Relaxed structures: Ti2TaRu6Al3

Films of Ti2TaRu6Al3 with (10-10) faces were cut to different thicknesses. Each has the bulk's composition, and bare surfaces. Indices refer to the conventional cell of the ordered crystal (P-3m1). On the cubic axes of the simpler crystal in which Ti and Ta aren't told apart, (10-10) is of the type {211}. The in-plane lattice was held at the bulk's, and all atoms relaxed.

The (10-10) surface of Ti2TaRu6Al3 (P-3m1), 3.7 Å film, relaxed in r2SCAN:
12
Lattice="4.3041 0 0 0 10.5378 0 0 0 15.474" pbc="T T F"
Al 0 6.959 6.469
Ti 0 1.757 6.636
Ru 0 4.385 6.608
Ru 0 9.45 6.719
Al 2.152 0 7.737
Ta 2.152 5.269 7.737
Ru 2.152 7.883 7.7
Ru 2.152 2.655 7.774
Ru 0 1.087 8.755
Ti 0 8.781 8.838
Ru 0 6.153 8.866
Al 0 3.579 9.005

The (10-10) surface of Ti2TaRu6Al3 (P-3m1), 3.7 Å film, relaxed in PBEsol:
12
Lattice="4.2852 0 0 0 10.496 0 0 0 15.474" pbc="T T F"
Al 0 6.931 6.452
Ti 0 1.76 6.624
Ru 0 4.354 6.625
Ru 0 9.417 6.741
Al 2.143 0 7.737
Ta 2.143 5.248 7.737
Ru 2.143 7.847 7.711
Ru 2.143 2.649 7.763
Ru 0 1.079 8.733
Ru 0 6.142 8.849
Ti 0 8.736 8.85
Al 0 3.565 9.022

The (10-10) surface of Ti2TaRu6Al3 (P-3m1), 7.4 Å film, relaxed in r2SCAN:
24
Lattice="4.3041 0 0 0 10.5378 0 0 0 19.185" pbc="T T F"
Ru 0 4.41 6.61
Al 0 6.987 6.551
Ti 0 1.68 6.695
Ru 0 9.567 6.678
Ru 2.152 2.587 7.715
Ta 2.152 5.273 7.68
Ru 2.152 7.925 7.721
Al 2.152 10.519 7.703
Ru 0 0.884 8.965
Al 0 3.502 8.999
Ru 0 6.141 9.021
Ti 0 8.793 8.964
Ti 2.152 1.745 10.221
Ru 2.152 4.397 10.164
Al 2.152 7.035 10.186
Ru 2.152 9.653 10.22
Al 0 0.019 11.482
Ru 0 2.612 11.464
Ta 0 5.265 11.505
Ru 0 7.951 11.47
Ru 2.152 0.971 12.507
Ti 2.152 8.858 12.49
Al 2.152 3.551 12.634
Ru 2.152 6.127 12.575

The (10-10) surface of Ti2TaRu6Al3 (P-3m1), 7.4 Å film, relaxed in PBEsol:
24
Lattice="4.2852 0 0 0 10.496 0 0 0 19.185" pbc="T T F"
Al 0 6.953 6.541
Ru 0 4.368 6.635
Ti 0 1.67 6.707
Ru 0 9.516 6.705
Ru 2.143 2.578 7.722
Ta 2.143 5.254 7.683
Ru 2.143 7.889 7.725
Al 2.143 10.479 7.698
Ru 0 0.876 8.969
Al 0 3.48 9.007
Ru 0 6.113 9.019
Ti 0 8.75 8.97
Ti 2.143 1.746 10.215
Ru 2.143 4.383 10.166
Al 2.143 7.016 10.178
Ru 2.143 9.62 10.216
Al 0 0.017 11.487
Ru 0 2.607 11.46
Ta 0 5.242 11.502
Ru 0 7.918 11.463
Ru 2.143 0.98 12.48
Ru 2.143 6.128 12.55
Ti 2.143 8.826 12.478
Al 2.143 3.543 12.644

The (10-10) surface of Ti2TaRu6Al3 (P-3m1), 11.1 Å film, relaxed in r2SCAN:
36
Lattice="4.3041 0 0 0 10.5378 0 0 0 22.896" pbc="T T F"
Al 0 7.005 6.542
Ru 0 4.413 6.586
Ti 0 1.67 6.703
Ru 0 9.58 6.666
Ru 2.152 2.601 7.719
Ta 2.152 5.301 7.685
Ru 2.152 7.958 7.672
Al 2.152 10.53 7.744
Ru 0 0.902 8.968
Al 0 3.521 8.981
Ru 0 6.165 8.973
Ti 0 8.802 8.991
Ti 2.152 1.737 10.215
Ru 2.152 4.412 10.165
Al 2.152 7.078 10.203
Ru 2.152 9.672 10.216
Al 0 0 11.448
Ru 0 2.633 11.428
Ta 0 5.269 11.448
Ru 0 7.905 11.468
Ru 2.152 0.866 12.68
Al 2.152 3.46 12.693
Ru 2.152 6.126 12.731
Ti 2.152 8.801 12.681
Ti 0 1.736 13.905
Ru 0 4.373 13.923
Al 0 7.016 13.915
Ru 0 9.635 13.928
Al 2.152 0.008 15.152
Ru 2.152 2.579 15.224
Ta 2.152 5.237 15.211
Ru 2.152 7.937 15.177
Ru 0 0.957 16.23
Ti 0 8.867 16.193
Ru 0 6.125 16.31
Al 0 3.533 16.354

The (10-10) surface of Ti2TaRu6Al3 (P-3m1), 11.1 Å film, relaxed in PBEsol:
36
Lattice="4.2852 0 0 0 10.496 0 0 0 22.896" pbc="T T F"
Al 0 6.972 6.536
Ru 0 4.375 6.622
Ti 0 1.663 6.72
Ru 0 9.534 6.701
Ru 2.143 2.594 7.734
Ta 2.143 5.287 7.692
Ru 2.143 7.922 7.69
Al 2.143 10.491 7.743
Ru 0 0.897 8.981
Al 0 3.5 8.997
Ru 0 6.139 8.981
Ti 0 8.762 8.999
Ti 2.143 1.727 10.216
Ru 2.143 4.393 10.172
Al 2.143 7.051 10.208
Ru 2.143 9.635 10.222
Al 0 0 11.448
Ru 0 2.62 11.429
Ta 0 5.248 11.448
Ru 0 7.876 11.467
Ru 2.143 0.861 12.674
Al 2.143 3.445 12.688
Ru 2.143 6.103 12.724
Ti 2.143 8.769 12.68
Ti 0 1.734 13.897
Ru 0 4.357 13.915
Al 0 6.996 13.899
Ru 0 9.599 13.915
Al 2.143 0.005 15.153
Ru 2.143 2.574 15.206
Ta 2.143 5.209 15.204
Ru 2.143 7.902 15.162
Ru 0 0.962 16.195
Ti 0 8.833 16.176
Ru 0 6.121 16.273
Al 0 3.524 16.36
